Relaxed structures: Sn4SSe3

A uniaxial stress strained Sn4SSe3 along [001]. Positive strain is tensile. Indices refer to the conventional cell of the ordered crystal (C2/m). On the cubic axes of the simpler crystal in which S and Se aren't told apart, [001] is of the type <211>. The atoms and the rest of the lattice relaxed, so that the only stress is the imposed one.

Sn4SSe3 (C2/m), relaxed in optB86b-vdW (VASP):
{"group": "C2/m", "cell": {"a": 13.961, "b": 4.215, "c": 7.291, "beta": 99.98}, "sites": [["S", "2d", 0, 0.5, 0.5], ["Se", "2a", 0, 0, 0], ["Se", "4i", 0.246, 0.5, 0.2494], ["Sn", "4i", 0.1205, 0, 0.3804], ["Sn", "4i", 0.1243, 0.5, 0.8679]]}

Sn4SSe3 (C2/m), relaxed in SCAN (VASP):
{"group": "C2/m", "cell": {"a": 13.962, "b": 4.211, "c": 7.291, "beta": 100.02}, "sites": [["S", "2d", 0, 0.5, 0.5], ["Se", "2a", 0, 0, 0], ["Se", "4i", 0.2463, 0.5, 0.2494], ["Sn", "4i", 0.1205, 0, 0.3797], ["Sn", "4i", 0.1245, 0.5, 0.8688]]}

Sn4SSe3 (C2/m), relaxed in MS0 (VASP):
{"group": "C2/m", "cell": {"a": 13.957, "b": 4.216, "c": 7.277, "beta": 99.92}, "sites": [["S", "2d", 0, 0.5, 0.5], ["Se", "2a", 0, 0, 0], ["Se", "4i", 0.2464, 0.5, 0.2496], ["Sn", "4i", 0.1203, 0, 0.3794], ["Sn", "4i", 0.1248, 0.5, 0.8694]]}

Sn4SSe3 (C2/m), relaxed in LDA (SIESTA):
{"group": "C2/m", "cell": {"a": 13.821, "b": 4.173, "c": 7.216, "beta": 99.97}, "sites": [["S", "2d", 0, 0.5, 0.5], ["Se", "2a", 0, 0, 0], ["Se", "4i", 0.2457, 0.5, 0.2495], ["Sn", "4i", 0.12, 0, 0.3811], ["Sn", "4i", 0.1242, 0.5, 0.867]]}

Sn4SSe3 (C2/m), -0.8% uniaxial strain along [001], relaxed in r2SCAN (VASP):
{"group": "C2/m", "cell": {"a": 14.018, "b": 4.23, "c": 7.246, "beta": 99.64}, "sites": [["S", "2d", 0, 0.5, 0.5], ["Se", "2a", 0, 0, 0], ["Se", "4i", 0.246, 0.5, 0.2491], ["Sn", "4i", 0.1205, 0, 0.3797], ["Sn", "4i", 0.1246, 0.5, 0.8686]]}

Sn4SSe3 (C2/m), -0.8% uniaxial strain along [001], relaxed in PBEsol (Quantum ESPRESSO):
{"group": "C2/m", "cell": {"a": 13.851, "b": 4.176, "c": 7.153, "beta": 99.61}, "sites": [["S", "2d", 0, 0.5, 0.5], ["Se", "2a", 0, 0, 0], ["Se", "4i", 0.2457, 0.5, 0.2492], ["Sn", "4i", 0.1204, 0, 0.3805], ["Sn", "4i", 0.1244, 0.5, 0.8677]]}

Sn4SSe3 (C2/m), -0.8% uniaxial strain along [001], relaxed in optB86b-vdW (VASP):
{"group": "C2/m", "cell": {"a": 13.994, "b": 4.222, "c": 7.232, "beta": 99.62}, "sites": [["S", "2d", 0, 0.5, 0.5], ["Se", "2a", 0, 0, 0], ["Se", "4i", 0.2458, 0.5, 0.2492], ["Sn", "4i", 0.1204, 0, 0.3804], ["Sn", "4i", 0.1244, 0.5, 0.8678]]}

Sn4SSe3 (C2/m), -0.8% uniaxial strain along [001], relaxed in SCAN (VASP):
{"group": "C2/m", "cell": {"a": 13.992, "b": 4.219, "c": 7.231, "beta": 99.66}, "sites": [["S", "2d", 0, 0.5, 0.5], ["Se", "2a", 0, 0, 0], ["Se", "4i", 0.2461, 0.5, 0.2493], ["Sn", "4i", 0.1204, 0, 0.3796], ["Sn", "4i", 0.1246, 0.5, 0.8688]]}

Sn4SSe3 (C2/m), -0.8% uniaxial strain along [001], relaxed in MS0 (VASP):
{"group": "C2/m", "cell": {"a": 13.984, "b": 4.224, "c": 7.22, "beta": 99.59}, "sites": [["S", "2d", 0, 0.5, 0.5], ["Se", "2a", 0, 0, 0], ["Se", "4i", 0.2463, 0.5, 0.2493], ["Sn", "4i", 0.1206, 0, 0.3798], ["Sn", "4i", 0.1247, 0.5, 0.8693]]}

Sn4SSe3 (C2/m), -0.8% uniaxial strain along [001], relaxed in LDA (SIESTA):
{"group": "C2/m", "cell": {"a": 13.849, "b": 4.181, "c": 7.159, "beta": 99.61}, "sites": [["S", "2d", 0, 0.5, 0.5], ["Se", "2a", 0, 0, 0], ["Se", "4i", 0.2455, 0.5, 0.2494], ["Sn", "4i", 0.12, 0, 0.3811], ["Sn", "4i", 0.1243, 0.5, 0.8669]]}

Sn4SSe3 (C2/m), -1.6% uniaxial strain along [001], relaxed in r2SCAN (VASP):
{"group": "C2/m", "cell": {"a": 14.052, "b": 4.237, "c": 7.187, "beta": 99.29}, "sites": [["S", "2d", 0, 0.5, 0.5], ["Se", "2a", 0, 0, 0], ["Se", "4i", 0.2458, 0.5, 0.249], ["Sn", "4i", 0.1204, 0, 0.3797], ["Sn", "4i", 0.1247, 0.5, 0.8684]]}

Sn4SSe3 (C2/m), -1.6% uniaxial strain along [001], relaxed in PBEsol (Quantum ESPRESSO):
{"group": "C2/m", "cell": {"a": 13.884, "b": 4.184, "c": 7.096, "beta": 99.24}, "sites": [["S", "2d", 0, 0.5, 0.5], ["Se", "2a", 0, 0, 0], ["Se", "4i", 0.2455, 0.5, 0.2491], ["Sn", "4i", 0.1203, 0, 0.3806], ["Sn", "4i", 0.1244, 0.5, 0.8676]]}

Sn4SSe3 (C2/m), -1.6% uniaxial strain along [001], relaxed in optB86b-vdW (VASP):
{"group": "C2/m", "cell": {"a": 14.032, "b": 4.228, "c": 7.174, "beta": 99.26}, "sites": [["S", "2d", 0, 0.5, 0.5], ["Se", "2a", 0, 0, 0], ["Se", "4i", 0.2456, 0.5, 0.2491], ["Sn", "4i", 0.1204, 0, 0.3805], ["Sn", "4i", 0.1245, 0.5, 0.8677]]}

Sn4SSe3 (C2/m), -1.6% uniaxial strain along [001], relaxed in SCAN (VASP):
{"group": "C2/m", "cell": {"a": 14.019, "b": 4.228, "c": 7.173, "beta": 99.29}, "sites": [["S", "2d", 0, 0.5, 0.5], ["Se", "2a", 0, 0, 0], ["Se", "4i", 0.2458, 0.5, 0.2491], ["Sn", "4i", 0.1203, 0, 0.3796], ["Sn", "4i", 0.1248, 0.5, 0.8686]]}

Sn4SSe3 (C2/m), -1.6% uniaxial strain along [001], relaxed in MS0 (VASP):
{"group": "C2/m", "cell": {"a": 14.014, "b": 4.231, "c": 7.161, "beta": 99.23}, "sites": [["S", "2d", 0, 0.5, 0.5], ["Se", "2a", 0, 0, 0], ["Se", "4i", 0.2462, 0.5, 0.249], ["Sn", "4i", 0.121, 0, 0.3801], ["Sn", "4i", 0.1244, 0.5, 0.8691]]}

Sn4SSe3 (C2/m), -1.6% uniaxial strain along [001], relaxed in LDA (SIESTA):
{"group": "C2/m", "cell": {"a": 13.883, "b": 4.188, "c": 7.102, "beta": 99.24}, "sites": [["S", "2d", 0, 0.5, 0.5], ["Se", "2a", 0, 0, 0], ["Se", "4i", 0.2453, 0.5, 0.2493], ["Sn", "4i", 0.1199, 0, 0.3812], ["Sn", "4i", 0.1244, 0.5, 0.8667]]}

Sn4SSe3 (C2/m), -2.4% uniaxial strain along [001], relaxed in r2SCAN (VASP):
{"group": "C2/m", "cell": {"a": 14.094, "b": 4.244, "c": 7.129, "beta": 98.9}, "sites": [["S", "2d", 0, 0.5, 0.5], ["Se", "2a", 0, 0, 0], ["Se", "4i", 0.2455, 0.5, 0.2489], ["Sn", "4i", 0.1203, 0, 0.3797], ["Sn", "4i", 0.1248, 0.5, 0.8683]]}

Sn4SSe3 (C2/m), -2.4% uniaxial strain along [001], relaxed in PBEsol (Quantum ESPRESSO):
{"group": "C2/m", "cell": {"a": 13.912, "b": 4.193, "c": 7.038, "beta": 98.84}, "sites": [["S", "2d", 0, 0.5, 0.5], ["Se", "2a", 0, 0, 0], ["Se", "4i", 0.2452, 0.5, 0.249], ["Sn", "4i", 0.1202, 0, 0.3807], ["Sn", "4i", 0.1246, 0.5, 0.8674]]}

Sn4SSe3 (C2/m), -2.4% uniaxial strain along [001], relaxed in optB86b-vdW (VASP):
{"group": "C2/m", "cell": {"a": 14.059, "b": 4.238, "c": 7.116, "beta": 98.86}, "sites": [["S", "2d", 0, 0.5, 0.5], ["Se", "2a", 0, 0, 0], ["Se", "4i", 0.2454, 0.5, 0.249], ["Sn", "4i", 0.1203, 0, 0.3805], ["Sn", "4i", 0.1246, 0.5, 0.8675]]}

Sn4SSe3 (C2/m), -2.4% uniaxial strain along [001], relaxed in SCAN (VASP):
{"group": "C2/m", "cell": {"a": 14.062, "b": 4.234, "c": 7.114, "beta": 98.91}, "sites": [["S", "2d", 0, 0.5, 0.5], ["Se", "2a", 0, 0, 0], ["Se", "4i", 0.2456, 0.5, 0.249], ["Sn", "4i", 0.1202, 0, 0.3796], ["Sn", "4i", 0.1249, 0.5, 0.8685]]}

Sn4SSe3 (C2/m), -2.4% uniaxial strain along [001], relaxed in MS0 (VASP):
{"group": "C2/m", "cell": {"a": 14.042, "b": 4.239, "c": 7.103, "beta": 98.86}, "sites": [["S", "2d", 0, 0.5, 0.5], ["Se", "2a", 0, 0, 0], ["Se", "4i", 0.2461, 0.5, 0.2488], ["Sn", "4i", 0.1212, 0, 0.3802], ["Sn", "4i", 0.1242, 0.5, 0.8687]]}

Sn4SSe3 (C2/m), -2.4% uniaxial strain along [001], relaxed in LDA (SIESTA):
{"group": "C2/m", "cell": {"a": 13.915, "b": 4.197, "c": 7.044, "beta": 98.85}, "sites": [["S", "2d", 0, 0.5, 0.5], ["Se", "2a", 0, 0, 0], ["Se", "4i", 0.2451, 0.5, 0.2492], ["Sn", "4i", 0.1198, 0, 0.3813], ["Sn", "4i", 0.1245, 0.5, 0.8665]]}

Sn4SSe3 (C2/m), -2.4% uniaxial strain along [001], other dimensions held, relaxed in r2SCAN (VASP):
{"group": "C2/m", "cell": {"a": 13.979, "b": 4.223, "c": 7.129, "beta": 99.74}, "sites": [["S", "2d", 0, 0.5, 0.5], ["Se", "2a", 0, 0, 0], ["Se", "4i", 0.2456, 0.5, 0.249], ["Sn", "4i", 0.1206, 0, 0.38], ["Sn", "4i", 0.1244, 0.5, 0.8678]]}

Sn4SSe3 (C2/m), -2.4% uniaxial strain along [001], other dimensions held, relaxed in PBEsol (Quantum ESPRESSO):
{"group": "C2/m", "cell": {"a": 13.808, "b": 4.169, "c": 7.038, "beta": 99.73}, "sites": [["S", "2d", 0, 0.5, 0.5], ["Se", "2a", 0, 0, 0], ["Se", "4i", 0.2453, 0.5, 0.2491], ["Sn", "4i", 0.1203, 0, 0.3808], ["Sn", "4i", 0.1244, 0.5, 0.8672]]}

Sn4SSe3 (C2/m), -2.4% uniaxial strain along [001], other dimensions held, relaxed in optB86b-vdW (VASP):
{"group": "C2/m", "cell": {"a": 13.953, "b": 4.214, "c": 7.115, "beta": 99.75}, "sites": [["S", "2d", 0, 0.5, 0.5], ["Se", "2a", 0, 0, 0], ["Se", "4i", 0.2454, 0.5, 0.2491], ["Sn", "4i", 0.1205, 0, 0.3807], ["Sn", "4i", 0.1243, 0.5, 0.8672]]}

Sn4SSe3 (C2/m), -2.4% uniaxial strain along [001], other dimensions held, relaxed in SCAN (VASP):
{"group": "C2/m", "cell": {"a": 13.948, "b": 4.212, "c": 7.114, "beta": 99.76}, "sites": [["S", "2d", 0, 0.5, 0.5], ["Se", "2a", 0, 0, 0], ["Se", "4i", 0.2458, 0.5, 0.2492], ["Sn", "4i", 0.1206, 0, 0.3798], ["Sn", "4i", 0.1245, 0.5, 0.868]]}

Sn4SSe3 (C2/m), -2.4% uniaxial strain along [001], other dimensions held, relaxed in MS0 (VASP):
{"group": "C2/m", "cell": {"a": 13.947, "b": 4.216, "c": 7.103, "beta": 99.7}, "sites": [["S", "2d", 0, 0.5, 0.5], ["Se", "2a", 0, 0, 0], ["Se", "4i", 0.2459, 0.5, 0.2494], ["Sn", "4i", 0.1205, 0, 0.3801], ["Sn", "4i", 0.1247, 0.5, 0.8689]]}

Sn4SSe3 (C2/m), -2.4% uniaxial strain along [001], other dimensions held, relaxed in LDA (SIESTA):
{"group": "C2/m", "cell": {"a": 13.812, "b": 4.173, "c": 7.044, "beta": 99.74}, "sites": [["S", "2d", 0, 0.5, 0.5], ["Se", "2a", 0, 0, 0], ["Se", "4i", 0.2451, 0.5, 0.2493], ["Sn", "4i", 0.1199, 0, 0.3815], ["Sn", "4i", 0.1243, 0.5, 0.8663]]}
